Computed properties of Ca2MgIn3Zn4 (C222)

Ca2MgIn3Zn4 was derived from CaMg2Zn2 (I4/mmm) by replacing 75% of the Mg by In in an ordered pattern.

Structure relaxed by r2SCAN in our DFT code. Relaxed separately: the hybrid HSE06 (our DFT code), PBEsol (our DFT code) and the machine-learned potential PET-OMAD-S.

Computing times, on virtual CPUs of a shared AMD EPYC server
Method | k-points | One run
r2SCAN (our DFT code) | 5×5×5 | 79 s on 1 CPU
PBEsol (our DFT code) | 5×5×5 | 39 s on 1 CPU
r2SCAN+rVV10 (VASP) | 5×5×5 | not given
HSE06 (our DFT code) | 5×5×5 | 98 s on 4 CPUs
PET-OMAD-S | n/a | under 1 s on 1 CPU
One run is the wall time to compute the 10-atom cell from scratch, at fixed geometry with those k-points, plus any analysis of its bands, orbitals and charges, which differs between methods.

HSE06 tends to make a metal's bands too wide and its moments too large, so a GGA is often nearer to measurement. The density of states is a broadened average over interpolated bands, and can be 20% or more from the value at the Fermi level itself.

The crystal is orthorhombic (C222). Its primitive cell in extended XYZ format, in Å:
10
Lattice="-4.3918 4.3918 0 -4.407 -4.407 0 2.2035 2.2035 5.7361" pbc="T T T"
In -4.396 2.192 2.868
In 0.004 2.2 2.868
In -2.2 -0.004 2.868
Mg -2.192 4.396 2.868
Ca -0.02 0.02 0
Ca -4.38 -0.027 0
Zn -4.38 4.381 4.536
Zn -4.411 0.003 4.536
Zn -2.206 2.208 1.2
Zn -6.585 2.176 1.2

Property | Method and value
Formation energy (eV/atom) | r2SCAN gives −0.316, HSE06 gives −0.266, PBEsol gives −0.264, PET-OMAD-S gives −0.278
Volume per atom (Å³) | r2SCAN gives 22.20, HSE06 gives 22.87, PBEsol gives 21.74, PET-OMAD-S gives 21.64
Bulk modulus (GPa) | HSE06 gives 48, PBEsol gives 54, PET-OMAD-S gives 51
Density of states within 0.4 eV of E_F (states/eV per atom) | r2SCAN gives 0.39, HSE06 gives 0.36, PBEsol gives 0.41
Shear modulus (GPa) | PBEsol gives 26, PET-OMAD-S gives 26
Debye temperature from elasticity (K) | PBEsol gives 258, PET-OMAD-S gives 258

It has no band gap in r2SCAN. It has none in HSE06 either.

At 0 K, r2SCAN finds no imaginary vibration at the zone centre.